Computed properties of Hf2ZrTiC2Si2 (P1)

Hf2ZrTiC2Si2 was built from HfTiCSi (Pm; itself made from TiSi by substitution) by making a 2 + 2 superlattice of Ti and Zr (010) planes (on the ordered crystal's own axes).

r2SCAN: meta-GGA DFT (VASP), gave the structure
SevenNet-l3i5: machine-learned potential, relaxed for itself

Computing times, on virtual CPUs of a shared AMD EPYC server
Method | k-points | One run
r2SCAN (VASP) | 7×5×5 | not given
r2SCAN (GPAW) | 7×5×5 | 22 min on 8 CPUs
SevenNet-l3i5 | n/a | 1.1 s on 1 CPU
One run is the wall time to compute the 16-atom cell from scratch, at fixed geometry with those k-points, plus any analysis of its bands, orbitals and charges, which differs between methods.

The formation energy's elemental references include diamond-cubic C. The density of states is a broadened average over interpolated bands, and can be 20% or more from the value at the Fermi level itself.

Property | r2SCAN | SevenNet-l3i5
Formation energy (eV/atom) | −0.838 | −0.811
Volume per atom (Å³) | 14.83 | 14.74
Bulk modulus (GPa) | n/a | 153
Density of states within 0.4 eV of E_F (states/eV per atom) | 0.34 | n/a

It has no band gap in r2SCAN, and the states at the Fermi level are mainly Ti d and Hf d.

At 0 K, SevenNet-l3i5 finds no imaginary vibration in a supercell of 64 atoms.

The crystal is triclinic (P1). Its primitive cell in POSCAR format:
Hf2ZrTiC2Si2
1.0
-0.7323 4.8601 -0.0039
-0.0025 -0.0056 6.5941
7.4063 -0.021 -0.0029
C Si Zr Ti Hf
4 4 2 2 4
Direct
0.7736 0.2463 0.6105
0.7738 0.755 0.6081
0.227 0.9965 0.396
0.2283 0.5038 0.3954
0.3355 0.9894 0.9149
0.3592 0.5057 0.9323
0.6468 0.2382 0.0658
0.6551 0.7609 0.0737
0.2757 0.2496 0.6105
0.8368 0.5046 0.818
0.2675 0.7519 0.5928
0.8223 0.9971 0.8056
0.728 0 0.4016
0.7274 0.5014 0.3988
0.1697 0.2482 0.1867
0.1732 0.7513 0.1895